Relaxed structures: Ca6Ti11SbO24

A second Sb atom was put on Ti sites at different distances from the first, in Sb-doped CaTi2O4. All runs used one cell of 42 atoms, in which the atoms and the lattice relaxed.

Ca6Ti11SbO24 (Cm), relaxed in r2SCAN:
{"group": "Cm", "cell": {"a": 9.832, "b": 9.261, "c": 10.182, "beta": 90.25}, "sites": [["Ca", "2a", 0.2164, 0, 0.7473], ["Ca", "2a", 0.4528, 0, 0.2514], ["Ca", "4b", 0.2164, 0.3307, 0.749], ["Ca", "4b", 0.4563, 0.3313, 0.2593], ["O", "2a", 0.0475, 0, 0.1081], ["O", "2a", 0.07, 0, 0.3982], ["O", "2a", 0.1002, 0.5, 0.6117], ["O", "2a", 0.1006, 0.5, 0.8914], ["O", "2a", 0.2962, 0.5, 0.2887], ["O", "2a", 0.3352, 0, 0.5018], ["O", "2a", 0.3399, 0, 0.9929], ["O", "2a", 0.3935, 0.5, 0.7479], ["O", "4b", 0.0534, 0.3179, 0.1016], ["O", "4b", 0.0698, 0.3355, 0.396], ["O", "4b", 0.097, 0.1625, 0.8898], ["O", "4b", 0.1025, 0.166, 0.6061], ["O", "4b", 0.2696, 0.1644, 0.2477], ["O", "4b", 0.3211, 0.3076, 0.9754], ["O", "4b", 0.3343, 0.3315, 0.5101], ["O", "4b", 0.3982, 0.1651, 0.7467], ["Sb", "2a", 0.2113, 0.5, 0.0651], ["Ti", "2a", 0.212, 0.5, 0.4456], ["Ti", "2a", 0.4591, 0.5, 0.9264], ["Ti", "2a", 0.4607, 0.5, 0.5662], ["Ti", "4b", 0.2013, 0.1447, 0.066], ["Ti", "4b", 0.2127, 0.1656, 0.4381], ["Ti", "4b", 0.4595, 0.1652, 0.5637], ["Ti", "4b", 0.4603, 0.1737, 0.9291]]}

Ca6Ti11SbO24 (Cm), relaxed in PBEsol:
{"group": "Cm", "cell": {"a": 9.794, "b": 9.158, "c": 10.139, "beta": 90.15}, "sites": [["Ca", "2a", 0.2153, 0, 0.7462], ["Ca", "2a", 0.4446, 0, 0.257], ["Ca", "4b", 0.2172, 0.3318, 0.7505], ["Ca", "4b", 0.4582, 0.3316, 0.2589], ["O", "2a", 0.0528, 0, 0.1086], ["O", "2a", 0.0701, 0, 0.3974], ["O", "2a", 0.0999, 0.5, 0.8904], ["O", "2a", 0.1, 0.5, 0.6126], ["O", "2a", 0.2951, 0.5, 0.2854], ["O", "2a", 0.336, 0, 0.4986], ["O", "2a", 0.3379, 0, 0.9933], ["O", "2a", 0.3968, 0.5, 0.7481], ["O", "4b", 0.0524, 0.3222, 0.1039], ["O", "4b", 0.07, 0.336, 0.3955], ["O", "4b", 0.0982, 0.1643, 0.8891], ["O", "4b", 0.1021, 0.1667, 0.6065], ["O", "4b", 0.2676, 0.167, 0.2474], ["O", "4b", 0.3238, 0.3146, 0.9762], ["O", "4b", 0.3349, 0.3322, 0.5077], ["O", "4b", 0.3972, 0.165, 0.7463], ["Sb", "2a", 0.2071, 0.5, 0.0732], ["Ti", "2a", 0.2102, 0.5, 0.4453], ["Ti", "2a", 0.4601, 0.5, 0.5664], ["Ti", "2a", 0.4624, 0.5, 0.9275], ["Ti", "4b", 0.2038, 0.1497, 0.0627], ["Ti", "4b", 0.2122, 0.1666, 0.437], ["Ti", "4b", 0.4588, 0.17, 0.9289], ["Ti", "4b", 0.4594, 0.1654, 0.5645]]}

Ca3Ti5SbO12 (Cm), close pair, relaxed in r2SCAN:
{"group": "Cm", "cell": {"a": 9.902, "b": 9.351, "c": 10.296, "beta": 90.89}, "sites": [["Ca", "2a", 0.2223, 0, 0.729], ["Ca", "2a", 0.4451, 0, 0.2629], ["Ca", "4b", 0.214, 0.3281, 0.7524], ["Ca", "4b", 0.4554, 0.3309, 0.2583], ["O", "2a", 0.057, 0, 0.1195], ["O", "2a", 0.0705, 0, 0.3952], ["O", "2a", 0.1016, 0.5, 0.6091], ["O", "2a", 0.1092, 0.5, 0.8878], ["O", "2a", 0.2864, 0.5, 0.2816], ["O", "2a", 0.3347, 0, 0.4961], ["O", "2a", 0.3411, 0, 0.0243], ["O", "2a", 0.3857, 0.5, 0.7232], ["O", "4b", 0.0643, 0.3361, 0.1053], ["O", "4b", 0.0682, 0.3355, 0.397], ["O", "4b", 0.0995, 0.1554, 0.8912], ["O", "4b", 0.1016, 0.1676, 0.6037], ["O", "4b", 0.2705, 0.1677, 0.2522], ["O", "4b", 0.3177, 0.2823, 0.9794], ["O", "4b", 0.3378, 0.3305, 0.4971], ["O", "4b", 0.3977, 0.1636, 0.7441], ["Sb", "2a", 0.206, 0.5, 0.0767], ["Sb", "2a", 0.4612, 0.5, 0.919], ["Ti", "2a", 0.2088, 0.5, 0.4447], ["Ti", "2a", 0.4577, 0.5, 0.5548], ["Ti", "4b", 0.2069, 0.1475, 0.0736], ["Ti", "4b", 0.2108, 0.1676, 0.4398], ["Ti", "4b", 0.4538, 0.1441, 0.9302], ["Ti", "4b", 0.4582, 0.164, 0.5637]]}

Ca3Ti5SbO12 (Cm), close pair, relaxed in PBEsol:
{"group": "Cm", "cell": {"a": 9.861, "b": 9.289, "c": 10.226, "beta": 90.41}, "sites": [["Ca", "2a", 0.2235, 0, 0.7297], ["Ca", "2a", 0.4429, 0, 0.2661], ["Ca", "4b", 0.2132, 0.3287, 0.7498], ["Ca", "4b", 0.4569, 0.3307, 0.2595], ["O", "2a", 0.0601, 0, 0.1203], ["O", "2a", 0.0713, 0, 0.3945], ["O", "2a", 0.1005, 0.5, 0.6088], ["O", "2a", 0.1068, 0.5, 0.8852], ["O", "2a", 0.2887, 0.5, 0.2791], ["O", "2a", 0.3342, 0, 0.499], ["O", "2a", 0.3374, 0, 0.0121], ["O", "2a", 0.3829, 0.5, 0.7255], ["O", "4b", 0.0611, 0.3333, 0.1059], ["O", "4b", 0.0698, 0.3358, 0.3959], ["O", "4b", 0.0997, 0.1604, 0.8915], ["O", "4b", 0.1005, 0.1666, 0.6045], ["O", "4b", 0.2701, 0.1681, 0.2518], ["O", "4b", 0.3199, 0.2884, 0.9817], ["O", "4b", 0.3365, 0.3317, 0.4999], ["O", "4b", 0.398, 0.1638, 0.7458], ["Sb", "2a", 0.2052, 0.5, 0.078], ["Sb", "2a", 0.4597, 0.5, 0.9208], ["Ti", "2a", 0.2094, 0.5, 0.4446], ["Ti", "2a", 0.4598, 0.5, 0.5564], ["Ti", "4b", 0.208, 0.1482, 0.0716], ["Ti", "4b", 0.2122, 0.1677, 0.4388], ["Ti", "4b", 0.4546, 0.1477, 0.9301], ["Ti", "4b", 0.4584, 0.1648, 0.5632]]}

Ca3Ti5SbO12 (Cm), middle pair, relaxed in r2SCAN:
{"group": "Cm", "cell": {"a": 9.962, "b": 9.478, "c": 10.187, "beta": 90.94}, "sites": [["Ca", "2a", 0.0551, 0.5, 0.2484], ["Ca", "2a", 0.2927, 0.5, 0.7652], ["Ca", "4b", 0.0487, 0.169, 0.2427], ["Ca", "4b", 0.2862, 0.174, 0.7334], ["O", "2a", 0.1331, 0, 0.7359], ["O", "2a", 0.1667, 0.5, 0.0061], ["O", "2a", 0.1781, 0.5, 0.488], ["O", "2a", 0.2221, 0, 0.2514], ["O", "2a", 0.385, 0, 0.897], ["O", "2a", 0.3905, 0, 0.6133], ["O", "2a", 0.424, 0.5, 0.1085], ["O", "2a", 0.4247, 0.5, 0.3742], ["O", "4b", 0.1019, 0.343, 0.7566], ["O", "4b", 0.1457, 0.1982, 0.0258], ["O", "4b", 0.1862, 0.2087, 0.5117], ["O", "4b", 0.2269, 0.3326, 0.2495], ["O", "4b", 0.379, 0.3043, 0.8986], ["O", "4b", 0.4119, 0.3466, 0.6032], ["O", "4b", 0.4246, 0.1586, 0.1105], ["O", "4b", 0.4317, 0.1691, 0.3922], ["Sb", "2a", 0.0487, 0, 0.5552], ["Sb", "2a", 0.0594, 0, 0.9368], ["Ti", "2a", 0.2967, 0, 0.0778], ["Ti", "2a", 0.3163, 0, 0.4328], ["Ti", "4b", 0.0319, 0.3524, 0.9312], ["Ti", "4b", 0.0442, 0.3618, 0.5615], ["Ti", "4b", 0.2894, 0.3328, 0.0621], ["Ti", "4b", 0.295, 0.3397, 0.4256]]}

Ca3Ti5SbO12 (Cm), middle pair, relaxed in PBEsol:
{"group": "Cm", "cell": {"a": 9.915, "b": 9.388, "c": 10.133, "beta": 90.62}, "sites": [["Ca", "2a", 0.0522, 0.5, 0.2488], ["Ca", "2a", 0.2847, 0.5, 0.7634], ["Ca", "4b", 0.0483, 0.1689, 0.2426], ["Ca", "4b", 0.2897, 0.173, 0.7347], ["O", "2a", 0.1356, 0, 0.737], ["O", "2a", 0.1679, 0.5, 0.0021], ["O", "2a", 0.1753, 0.5, 0.4922], ["O", "2a", 0.2233, 0, 0.2527], ["O", "2a", 0.3861, 0, 0.8965], ["O", "2a", 0.3966, 0, 0.6122], ["O", "2a", 0.4233, 0.5, 0.1104], ["O", "2a", 0.4246, 0.5, 0.3721], ["O", "4b", 0.1006, 0.3402, 0.7554], ["O", "4b", 0.1482, 0.1945, 0.0259], ["O", "4b", 0.1872, 0.2009, 0.5109], ["O", "4b", 0.2257, 0.3332, 0.2494], ["O", "4b", 0.3812, 0.3079, 0.8981], ["O", "4b", 0.4093, 0.3426, 0.6035], ["O", "4b", 0.4252, 0.1594, 0.1106], ["O", "4b", 0.4324, 0.1686, 0.3915], ["Sb", "2a", 0.0484, 0, 0.5552], ["Sb", "2a", 0.0552, 0, 0.9332], ["Ti", "2a", 0.2956, 0, 0.0771], ["Ti", "2a", 0.3143, 0, 0.4335], ["Ti", "4b", 0.0327, 0.3509, 0.9333], ["Ti", "4b", 0.0459, 0.3549, 0.5615], ["Ti", "4b", 0.289, 0.3342, 0.0633], ["Ti", "4b", 0.293, 0.342, 0.4263]]}

Ca3Ti5SbO12 (P1), far pair, relaxed in r2SCAN:
42
Lattice="4.7623 4.9032 0.0303 -4.7617 4.9025 -0.0304 0.069 0.0001 10.3496" pbc="T T T"
Ti 2.999 3.634 0.573
Sb -3.204 3.861 0.567
Ti 0.11 3.669 0.661
O -1.355 2.212 0.971
O -0.31 7.017 1.006
O 1.577 2.247 1.077
O 3.172 4.548 2.108
Ca 1.606 6.202 2.405
Ca 0.017 1.226 2.587
O 0.018 4.287 2.586
Ca -1.57 6.201 2.769
O -3.137 4.548 3.067
O -1.542 2.246 4.097
O 1.388 2.213 4.205
O 0.345 7.017 4.168
Ti -0.075 3.667 4.515
Ti -2.964 3.634 4.602
Sb 3.239 3.862 4.607
O -1.531 4.926 5.342
O 1.414 4.713 5.483
O -4.456 4.748 5.556
Ti 0.081 6.105 5.85
Ti -3.172 6.16 5.865
Ti 3.254 6.195 5.995
O -0.017 2.582 6.318
O -1.538 7.542 6.251
O 1.724 7.438 6.375
Ca 1.617 3.795 7.736
Ca -1.513 3.794 7.787
O -3.106 5.519 7.76
O 3.211 5.519 7.764
O 0.051 5.557 7.762
Ca 0.053 8.623 7.762
O -1.619 7.439 9.149
O 0.12 2.582 9.207
O 1.643 7.542 9.273
Ti -3.148 6.195 9.529
Ti 0.022 6.105 9.674
Ti 3.277 6.16 9.658
O -1.309 4.715 10.045
O 4.56 4.75 9.97
O 1.635 4.926 10.182

Ca3Ti5SbO12 (P1), far pair, relaxed in PBEsol:
42
Lattice="4.6701 4.9074 0.028 -4.6701 4.9074 -0.0284 0.0633 -0.0003 10.2857" pbc="T T T"
Ti 2.935 3.638 0.562
Ti 0.117 3.654 0.634
Sb -3.167 3.802 0.66
O -1.384 2.225 0.983
O -0.255 7.041 1.019
O 1.56 2.224 1.089
O 3.159 4.529 2.123
Ca 1.568 6.121 2.43
Ca 0.016 1.268 2.571
O 0.016 4.261 2.571
Ca -1.536 6.122 2.713
O -3.127 4.529 3.019
O -1.528 2.224 4.054
O 0.288 7.04 4.123
O 1.414 2.225 4.16
Ti -0.084 3.653 4.509
Sb 3.199 3.803 4.483
Ti -2.903 3.637 4.58
O -1.488 4.957 5.257
O 1.405 4.769 5.423
O -4.413 4.794 5.501
Ti -3.08 6.155 5.836
Ti 0.098 6.148 5.851
Ti 3.169 6.175 5.923
O -1.492 7.55 6.225
O -0.005 2.589 6.28
O 1.653 7.476 6.347
Ca 1.586 3.773 7.671
O -3.03 5.544 7.709
O 3.125 5.544 7.719
O 0.048 5.552 7.714
Ca 0.048 8.696 7.714
Ca -1.491 3.773 7.758
O 0.1 2.589 9.149
O -1.557 7.476 9.081
O 1.587 7.55 9.203
Ti -3.074 6.175 9.505
Ti -0.003 6.148 9.577
Ti 3.174 6.155 9.591
O 4.508 4.795 9.927
O -1.31 4.769 10.005
O 1.583 4.957 10.171
